Magnetic moments of CsAgCrO3 (C2/c)

The starting structure is that of CsNaTiO3 (Cmcm), with Ti replaced by Cr, and Na replaced by Ag.

Method
VASP relaxed the atoms and the lattice in PBE+U, with PBE PAW potentials (O, Cr_pv, Ag, Cs_sv), a 520 eV cutoff, Gaussian smearing of 0.05 eV, U = 3.7 eV on Cr d and 4×4×2 k-points along the computed cell's own vectors. r2SCAN was run once at that geometry, with no U, from the same starting spins. Its potential for Cr has the 3p shell in the core. The spins are collinear and spin–orbit coupling is left out, so no moment has an orbital part. An atom's moment is the part within a sphere round it, so the atoms' moments needn't add up to the cell's. In a test, such moments on V to Ni lay typically 0.2 to 0.4 μB from measured ordered moments. In a test, a search of spin orders like the one below ended with antiparallel spins for three in four known antiferromagnets, and with parallel ones for seven in eight ferromagnets.

Computing times, on virtual CPUs of a shared server
Method | k-points | Work | Runs | Total CPU time
PBE+U (VASP) | 4×4×2 | 1 cell of 24 atoms, relaxed | 42 | 37 h
r2SCAN (VASP) | 4×4×2 | 1 cell of 24 atoms, fixed geometry | 1 | 2.3 h
A total includes any relaxation, mostly from another method's geometry, and further runs for band edges, spin states, other properties or references, whose cells and meshes can differ.

The PBE+U formation energy is against the pure elements, each relaxed by the same method but with no U on Cr. It includes the fitted corrections of Wang et al. (2021) that the Materials Project uses: −0.687 eV for each O and −1.999 eV for each Cr. In a test on known compounds, such values lay typically 0.05 eV per atom from measured enthalpies, and over 0.18 in one case of ten. It doesn't show whether the crystal is stable against other compounds.

Structure
The crystal is monoclinic (C2/c). Its 24-atom cell in fractional coordinates:
a, b, c = 5.576, 6.431, 13.308 Å; α, β, γ = 90°, 90°, 100.42°
O 0.2507 0.5003 0.6713
O 0.4108 0.8177 0.9718
O 0.0905 0.1829 0.9718
O 0.9108 0.8177 0.0276
O 0.5905 0.1829 0.0276
O 0.7507 0.5003 0.3281
O 0.2507 0.0003 0.1713
O 0.4108 0.3177 0.4718
O 0.0905 0.6829 0.4718
O 0.9108 0.3177 0.5276
O 0.5905 0.6829 0.5276
O 0.7507 0.0003 0.8281
Cr 0.2507 0.5003 0.5415
Cr 0.7507 0.5003 0.4579
Cr 0.2507 0.0003 0.0415
Cr 0.7507 0.0003 0.9579
Ag 0.2507 0.5003 0.9671
Ag 0.7507 0.5003 0.0322
Ag 0.2507 0.0003 0.4671
Ag 0.7507 0.0003 0.5322
Cs 0.7507 0.5003 0.7499
Cs 0.2507 0.5003 0.2495
Cs 0.7507 0.0003 0.2499
Cs 0.2507 0.0003 0.7495

Spin moments in μB, in the same order of atoms:
PBE+U: −0.05 0.06 0.06 0.06 0.06 −0.05 0.05 −0.06 −0.06 −0.06 −0.06 0.05 2.10 2.10 −2.10 −2.10 −0.01 −0.01 0.01 0.01 0.00 0.00 0.00 0.00
r2SCAN: −0.01 0.04 0.04 0.04 0.04 −0.01 0.01 −0.04 −0.04 −0.04 −0.04 0.01 1.99 1.99 −1.99 −1.99 −0.01 −0.01 0.01 0.01 0.00 0.00 0.00 0.00

Results
Property | Method and value
Net spin moment of the 24-atom cell | PBE+U gives 0.00 μB, r2SCAN gives 0.00 μB
Formation energy | PBE+U gives −1.598 eV/atom
Volume | PBE+U gives 19.56 Å³ per atom

In PBE+U the state given has antiparallel spins that cancel, and a gap at the computed k-points. Its spins started with sizes of 4 μB on Cr. The cell was doubled to hold this order. The crystal was first relaxed from a start with parallel spins, and two other patterns of signs were then tried at that geometry. The lower lay 77 meV per atom of Cr below the first state, so it was relaxed in its turn and was taken further. The first had parallel spins, with a net moment of 8.00 μB for this cell. An order that wasn't tried may lie lower. While the symmetry was kept, the lowest of these states had partly filled d levels and no gap. So it was relaxed again with no symmetry, which lets the d orbitals fill otherwise. That lowered it by 115 meV per atom, and gave the structure and values here. The orders weren't compared again. Any distortions of under 0.02 Å were then averaged out. The crystal started in the space group Cmcm and ended in C2/c. That change may belong to this one state at 0 K, and need not be seen in a sample.